Crystal record: MgCd2Sn (P4/mmm)

MgCd2Sn was derived from MgAg2Sn (P4/mmm) by replacing Ag by Cd.

How was it computed?
r2SCAN: meta-GGA DFT (our DFT code), gave the structure
HSE06: hybrid DFT (our DFT code), relaxed for itself

Computing times, on virtual CPUs of a shared Intel Xeon server
Method | k-points | One run
r2SCAN (our DFT code) | 9×9×9 | 73 s on 1 CPU
rSCAN (VASP) | 9×9×9 | not given
HSE06 (our DFT code) | 7×7×7 | 54 s on 4 CPUs
One run is the wall time to compute the 4-atom cell from scratch, at fixed geometry with those k-points, plus any analysis of its bands, orbitals and charges, which differs between methods.

The plasma energy is the unscreened one, from the bands' slopes on the Fermi surface, which was sampled on a fine grid of its own, and not on the k-mesh. It is not the plasmon's energy, which is shifted by transitions between bands. Among metals that have been measured, Drude fits to optical data mostly come within 10% of such values for simple and noble metals. They are up to about 40% lower for transition metals and their compounds, and lower still for strongly correlated ones. The mean over directions is a root mean square. The product ρλ of resistivity and mean free path follows from the Fermi surface alone, which was sampled on a fine grid of its own, and not on the k-mesh. It assumes one mean free path λ for all electrons, and gives neither ρ nor λ by itself. The smaller it is, the less resistivity a thin film's or wire's surfaces add. As a guide to real films it is rough: among metals that have been measured, fits to resistivity against thickness match it for some, and are larger for most, at times tenfold. The mean over directions is a harmonic one. HSE06 tends to make a metal's bands too wide and its moments too large, so a GGA is often nearer to measurement.

Where are the atoms?
The crystal is tetragonal (P4/mmm). Its primitive cell in extended XYZ format, in Å:
4
Lattice="4.4167 0 0 0 4.4167 0 0 0 4.6343" pbc="T T T"
Mg 0 0 0
Cd 0 2.208 2.317
Cd 2.208 0 2.317
Sn 2.208 2.208 0

What does the calculation predict?
Formation energy (eV/atom): r2SCAN gives −0.014, HSE06 gives −0.042
Volume per atom (Å³): r2SCAN gives 22.60, HSE06 gives 22.93
Drude plasma energy (mean over directions), in eV: r2SCAN gives 8.75
Resistivity times mean free path, ρλ (mean over directions), in 10⁻¹⁶ Ω m²: r2SCAN gives 9.12

It has no band gap in r2SCAN, and the states at the Fermi level are mainly Sn p, Cd s and Cd p. It has none in HSE06 either.

What is known of its stability?
At 0 K, r2SCAN finds no imaginary vibration at the zone centre, though the machine-learned potential SevenNet-l3i5 finds almost no stiffness against one strain.